Relaxed structures: MnNi3

Biaxial strain was applied to MnNi3 in the (110) plane. Positive strain is tensile. The atoms and the rest of the lattice relaxed, so that the only stress is the imposed one.

MnNi3 (Pm-3m), spin-polarized, relaxed in LDA (VASP):
{"group": "Pm-3m", "cell": {"a": 3.456}, "sites": [["Mn", "1a", 0, 0, 0], ["Ni", "3c", 0, 0.5, 0.5]]}

MnNi3 (Pm-3m), -1.6% biaxial strain in the (110) plane, spin-polarized, relaxed in LDA (VASP):
{"group": "Cmmm", "cell": {"a": 4.81, "b": 4.951, "c": 3.401}, "sites": [["Mn", "2a", 0, 0, 0], ["Ni", "2b", 0, 0.5, 0], ["Ni", "4f", 0.25, 0.25, 0.5]]}

MnNi3 (Pm-3m), -0.8% biaxial strain in the (110) plane, spin-polarized, relaxed in LDA (VASP):
{"group": "Cmmm", "cell": {"a": 4.849, "b": 4.918, "c": 3.429}, "sites": [["Mn", "2a", 0, 0, 0], ["Ni", "2b", 0, 0.5, 0], ["Ni", "4f", 0.25, 0.25, 0.5]]}

MnNi3 (Pm-3m), +0.8% biaxial strain in the (110) plane, spin-polarized, relaxed in LDA (VASP):
{"group": "Cmmm", "cell": {"a": 4.861, "b": 4.927, "c": 3.484}, "sites": [["Mn", "2a", 0, 0, 0], ["Ni", "2b", 0, 0.5, 0], ["Ni", "4f", 0.25, 0.25, 0.5]]}

MnNi3 (Pm-3m), +1.6% biaxial strain in the (110) plane, spin-polarized, relaxed in LDA (VASP):
{"group": "Cmmm", "cell": {"a": 4.837, "b": 4.966, "c": 3.512}, "sites": [["Mn", "2a", 0, 0, 0], ["Ni", "2b", 0, 0.5, 0], ["Ni", "4f", 0.25, 0.25, 0.5]]}

MnNi3 (Pm-3m), +1.6% biaxial strain in the (110) plane, other dimensions held, spin-polarized, relaxed in LDA (VASP):
{"group": "Cmmm", "cell": {"a": 4.888, "b": 4.966, "c": 3.512}, "sites": [["Mn", "2a", 0, 0, 0], ["Ni", "2b", 0, 0.5, 0], ["Ni", "4f", 0.25, 0.25, 0.5]]}
